Relaxed structures: BaCuO2

Films of BaCuO2 with (10-10) faces were cut to different thicknesses. Each has the bulk's composition, and bare surfaces. Indices refer to the conventional cell of the ordered crystal (P3121). The in-plane lattice was held at the bulk's, and all atoms relaxed.

BaCuO2 (P3121), relaxed in PBEsol:
{"group": "P3_121", "cell": {"a": 5.653, "c": 6.871}, "sites": [["Ba", "3a", 0, 0.3471, "2/3"], ["Cu", "3b", 0, 0.388, "1/6"], ["O", "6c", 0.1458, 0.6863, 0.965]]}

BaCuO2 (P3121), relaxed in r2SCAN+rVV10:
{"group": "P3_121", "cell": {"a": 5.66, "c": 6.907}, "sites": [["Ba", "3a", 0, 0.3463, "2/3"], ["Cu", "3b", 0, 0.3852, "1/6"], ["O", "6c", 0.1523, 0.6863, 0.9674]]}

The (10-10) surface of BaCuO2 (P3121), 6.5 Å film, relaxed in r2SCAN:
16
Lattice="5.6907 0 0 0 6.9426 0 0 0 19.3233" pbc="T T F"
Ba 1.058 1.974 6.516
O 5.401 3.877 6.793
Cu 0.138 5.429 7.546
O 5.44 0.251 7.774
Cu 3.824 0.696 8.505
O 2.423 1.832 8.493
Ba 3.708 4.079 9.111
O 0.879 4.927 9.203
O 3.725 6.644 10.12
Ba 0.863 0.549 10.213
O 5.269 2.797 10.83
Cu 0.978 3.933 10.819
O 2.595 4.377 11.55
Cu 2.983 6.142 11.777
O 2.556 0.751 12.53
Ba 3.903 2.654 12.807

The (10-10) surface of BaCuO2 (P3121), 6.5 Å film, relaxed in PBEsol:
16
Lattice="5.6533 0 0 0 6.8705 0 0 0 19.3233" pbc="T T F"
Ba 1.051 1.97 6.539
O 5.338 3.833 6.827
Cu 0.131 5.385 7.565
O 5.396 0.278 7.764
Cu 3.797 0.694 8.532
O 2.395 1.825 8.502
Ba 3.684 4.039 9.121
O 0.929 4.903 9.196
O 3.756 6.548 10.127
Ba 0.858 0.541 10.202
O 5.222 2.755 10.821
Cu 0.97 3.886 10.791
O 2.569 4.302 11.56
Cu 2.957 6.066 11.758
O 2.511 0.747 12.496
Ba 3.878 2.611 12.784

The (10-10) surface of BaCuO2 (P3121), 6.5 Å film, relaxed in r2SCAN+rVV10:
16
Lattice="5.6596 0 0 0 6.9072 0 0 0 19.3233" pbc="T T F"
Ba 1.069 1.981 6.536
O 5.347 3.865 6.783
Cu 0.137 5.41 7.535
O 5.413 0.264 7.78
Cu 3.806 0.705 8.526
O 2.404 1.833 8.531
Ba 3.687 4.075 9.101
O 0.884 4.895 9.183
O 3.714 6.617 10.141
Ba 0.857 0.53 10.223
O 5.233 2.771 10.792
Cu 0.976 3.9 10.797
O 2.584 4.341 11.543
Cu 2.967 6.102 11.789
O 2.517 0.74 12.54
Ba 3.898 2.624 12.787

The (10-10) surface of BaCuO2 (P3121), 11.4 Å film, relaxed in r2SCAN:
28
Lattice="5.6907 0 0 0 6.9426 0 0 0 24.2192" pbc="T T F"
O 5.02 4.167 6.627
Ba 1.015 2.476 7.189
Cu 5.671 5.665 7.329
O 5.498 0.428 7.911
O 0.907 4.792 8.767
Cu 4.097 1.054 9.008
Ba 3.712 4.418 9.014
O 2.539 2.005 9.315
O 5.284 2.483 9.95
Cu 0.999 3.567 10.309
Ba 1.076 0.035 10.351
O 3.973 6.638 10.505
O 2.206 4.392 11.393
Ba 3.722 2.314 12.11
Cu 3.55 5.785 12.11
O 2.206 0.237 12.826
O 3.973 4.933 13.714
Cu 0.999 1.061 13.91
Ba 1.076 4.593 13.868
O 5.284 2.145 14.27
O 2.539 2.623 14.904
Ba 3.712 0.21 15.205
Cu 4.097 3.574 15.211
O 0.907 6.779 15.452
O 5.498 4.2 16.308
Cu 5.671 5.906 16.89
Ba 1.015 2.152 17.03
O 5.02 0.462 17.592

The (10-10) surface of BaCuO2 (P3121), 11.4 Å film, relaxed in PBEsol:
28
Lattice="5.6533 0 0 0 6.8705 0 0 0 24.2192" pbc="T T F"
O 4.965 4.12 6.672
Ba 1.016 2.478 7.22
Cu 5.627 5.624 7.358
O 5.454 0.46 7.917
O 0.937 4.756 8.779
Cu 4.067 1.052 9.039
Ba 3.698 4.376 9.04
O 2.497 1.999 9.335
O 5.234 2.457 9.987
Cu 1.01 3.516 10.308
Ba 1.061 0.031 10.355
O 3.976 6.561 10.511
O 2.185 4.345 11.418
Ba 3.694 2.29 12.11
Cu 3.523 5.725 12.11
O 2.185 0.235 12.802
O 3.976 4.89 13.709
Cu 1.01 1.065 13.911
Ba 1.061 4.549 13.864
O 5.234 2.123 14.232
O 2.497 2.581 14.884
Ba 3.698 0.204 15.179
Cu 4.067 3.528 15.181
O 0.937 6.694 15.44
O 5.454 4.121 16.302
Cu 5.627 5.827 16.862
Ba 1.016 2.102 16.999
O 4.965 0.46 17.547

The (10-10) surface of BaCuO2 (P3121), 11.4 Å film, relaxed in r2SCAN+rVV10:
28
Lattice="5.6596 0 0 0 6.9072 0 0 0 24.2192" pbc="T T F"
O 4.984 4.14 6.639
Ba 1.025 2.467 7.205
Cu 5.64 5.639 7.334
O 5.463 0.433 7.922
O 0.906 4.771 8.775
Cu 4.066 1.064 9.02
Ba 3.694 4.414 9.026
O 2.51 2.012 9.36
O 5.249 2.47 9.946
Cu 1.006 3.531 10.311
Ba 1.06 0.026 10.371
O 3.961 6.615 10.512
O 2.195 4.381 11.392
Ba 3.703 2.302 12.11
Cu 3.549 5.756 12.11
O 2.195 0.224 12.827
O 3.961 4.897 13.707
Ba 1.06 4.579 13.848
Cu 1.006 1.074 13.908
O 5.249 2.135 14.274
O 2.51 2.593 14.859
Ba 3.694 0.191 15.193
Cu 4.066 3.54 15.199
O 0.906 6.741 15.445
O 5.463 4.172 16.297
Cu 5.64 5.873 16.885
Ba 1.025 2.138 17.014
O 4.984 0.465 17.58

The (10-10) surface of BaCuO2 (P3121), 16.3 Å film, relaxed in r2SCAN:
40
Lattice="5.6907 0 0 0 6.9426 0 0 0 29.1152" pbc="T T F"
O 4.986 4.179 6.621
Ba 0.999 2.495 7.161
Cu 5.646 5.676 7.318
O 5.503 0.441 7.898
O 0.884 4.815 8.761
Cu 4.08 1.07 8.964
Ba 3.689 4.42 9.008
O 2.515 2.015 9.265
O 5.265 2.485 9.938
Ba 1.065 0.065 10.324
Cu 0.971 3.576 10.294
O 3.938 6.671 10.489
O 2.182 4.388 11.375
Ba 3.727 2.282 12.103
Cu 3.529 5.806 12.077
O 2.276 0.218 12.882
O 3.983 4.858 13.611
Ba 1.032 4.652 13.804
Cu 1.156 1.154 14.034
O 5.277 2.07 14.4
O 2.432 2.558 14.716
Cu 4.002 3.475 15.081
Ba 3.877 6.919 15.311
O 1.138 6.713 15.505
O 5.122 4.41 16.233
Ba 0.882 2.347 17.012
Cu 0.683 5.765 17.038
O 5.028 0.241 17.74
O 1.093 4.9 18.627
Cu 3.816 1.052 18.821
Ba 3.91 4.563 18.791
O 2.419 2.144 19.177
O 5.361 2.613 19.85
Ba 0.844 0.208 20.108
Cu 1.235 3.559 20.151
O 3.729 6.756 20.354
O 2.658 4.187 21.217
Cu 2.801 5.895 21.797
Ba 3.845 2.134 21.954
O 2.141 0.449 22.494

The (10-10) surface of BaCuO2 (P3121), 16.3 Å film, relaxed in PBEsol:
40
Lattice="5.6533 0 0 0 6.8705 0 0 0 29.1152" pbc="T T F"
O 4.94 4.13 6.685
Ba 1.009 2.495 7.204
Cu 5.607 5.634 7.365
O 5.464 0.473 7.918
O 0.921 4.772 8.787
Cu 4.056 1.063 9.014
Ba 3.685 4.371 9.053
O 2.48 2.001 9.298
O 5.218 2.452 10.005
Ba 1.054 0.058 10.343
Cu 0.988 3.521 10.308
O 3.951 6.585 10.505
O 2.169 4.332 11.417
Ba 3.7 2.252 12.133
Cu 3.5 5.743 12.089
O 2.226 0.219 12.853
O 3.978 4.82 13.622
Ba 1.01 4.607 13.8
Cu 1.132 1.14 14.03
O 5.207 2.037 14.379
O 2.38 2.543 14.736
Cu 3.959 3.44 15.085
Ba 3.837 6.844 15.315
O 1.151 6.631 15.493
O 5.052 4.361 16.262
Ba 0.873 2.328 16.982
Cu 0.673 5.708 17.026
O 4.996 0.249 17.698
O 1.125 4.866 18.61
Cu 3.815 1.059 18.807
Ba 3.881 4.522 18.773
O 2.392 2.128 19.11
O 5.307 2.579 19.817
Ba 0.858 0.209 20.062
Cu 1.229 3.518 20.102
O 3.748 6.679 20.329
O 2.637 4.107 21.197
Cu 2.78 5.817 21.75
Ba 3.836 2.085 21.911
O 2.113 0.451 22.43

The (10-10) surface of BaCuO2 (P3121), 16.3 Å film, relaxed in r2SCAN+rVV10:
40
Lattice="5.6596 0 0 0 6.9072 0 0 0 29.1152" pbc="T T F"
O 4.956 4.148 6.646
Ba 1.011 2.481 7.193
Cu 5.618 5.647 7.336
O 5.465 0.444 7.92
O 0.886 4.79 8.78
Cu 4.052 1.077 8.995
Ba 3.674 4.415 9.031
O 2.49 2.018 9.338
O 5.232 2.468 9.94
Cu 0.982 3.536 10.306
Ba 1.049 0.048 10.364
O 3.938 6.638 10.507
O 2.169 4.377 11.388
Ba 3.71 2.275 12.114
Cu 3.527 5.777 12.092
O 2.258 0.214 12.879
O 3.956 4.825 13.621
Ba 1.018 4.625 13.804
Cu 1.135 1.148 14.017
O 5.238 2.068 14.394
O 2.409 2.536 14.721
Cu 3.965 3.457 15.098
Ba 3.848 6.887 15.312
O 1.126 6.687 15.494
O 5.088 4.391 16.237
Ba 0.88 2.33 17.001
Cu 0.697 5.735 17.023
O 4.999 0.227 17.727
O 1.108 4.874 18.608
Cu 3.812 1.069 18.809
Ba 3.878 4.557 18.751
O 2.402 2.137 19.175
O 5.32 2.587 19.777
Ba 0.844 0.19 20.084
Cu 1.222 3.528 20.12
O 3.716 6.722 20.335
O 2.636 4.161 21.195
Cu 2.788 5.865 21.779
Ba 3.841 2.123 21.922
O 2.126 0.457 22.469
